Hexagonal Nb3Ru3GeSi2 from first principles

Nb3Ru3GeSi2 was modelled from Hf3Ru3GeSi2 (P-62m) by replacing Hf by Ta, then replacing Ta by Nb.

r2SCAN: meta-GGA DFT (our DFT code), gave the structure
HSE06: hybrid DFT (our DFT code), at the r2SCAN geometry
PBEsol: plane-wave DFT (our DFT code), relaxed for itself
PET-MAD-S 1.6: machine-learned potential, relaxed for itself

Computing times, on virtual CPUs of a shared AMD EPYC server
Method | k-points | One run
r2SCAN (our DFT code) | 6×6×9 | 69 s on 1 CPU
r2SCAN (GPAW) | 6×6×9 | not given
PBEsol (our DFT code) | 6×6×9 | 42 s on 1 CPU
LAK (VASP) | 6×6×9 | not given
HSE06 (our DFT code) | 6×6×9 | 62 s on 6 CPUs
PET-MAD-S 1.6 | n/a | under 1 s on 1 CPU
One run is the wall time to compute the 9-atom cell from scratch, at fixed geometry with those k-points, plus any analysis of its bands, orbitals and charges, which differs between methods.

A machine-learned potential finds that this structure, once disturbed, distorts and gains at least 16 meV per atom. HSE06 tends to make a metal's bands too wide and its moments too large, so a GGA is often nearer to measurement. The density of states is a broadened average over interpolated bands, and can be 20% or more from the value at the Fermi level itself.

The crystal is hexagonal (P-62m). Its primitive cell in POSCAR format:
Nb3Ru3GeSi2
1.0
6.3587 0 0
-3.1794 5.5068 0
0 0 3.8506
Si Ge Ru Nb
2 1 3 3
Direct
0.3333 0.6667 0.5
0.6667 0.3333 0.5
0 0 0
0.7479 0 0.5
0.2521 0.2521 0.5
0 0.7479 0.5
0.4279 0 0
0.5721 0.5721 0
0 0.4279 0

Property | r2SCAN | HSE06 | PBEsol | PET-MAD-S 1.6
Formation energy (eV/atom) | −0.602 | n/a | −0.594 | −0.599
Volume per atom (Å³) | 14.98 | n/a | 14.76 | 14.96
Bulk modulus (GPa) | n/a | n/a | 243 | 209
Density of states within 0.4 eV of E_F (states/eV per atom) | 0.65 | 0.45 | 0.70 | n/a
Shear modulus (GPa) | n/a | n/a | 103 | 84
Debye temperature from elasticity (K) | n/a | n/a | 463 | 418

It has no band gap in r2SCAN, and the states at the Fermi level are mainly Nb d and Ru d. It has none in HSE06 either.

At 0 K, PBEsol finds it unstable, with imaginary vibration at the zone centre (down to 47i cm⁻¹).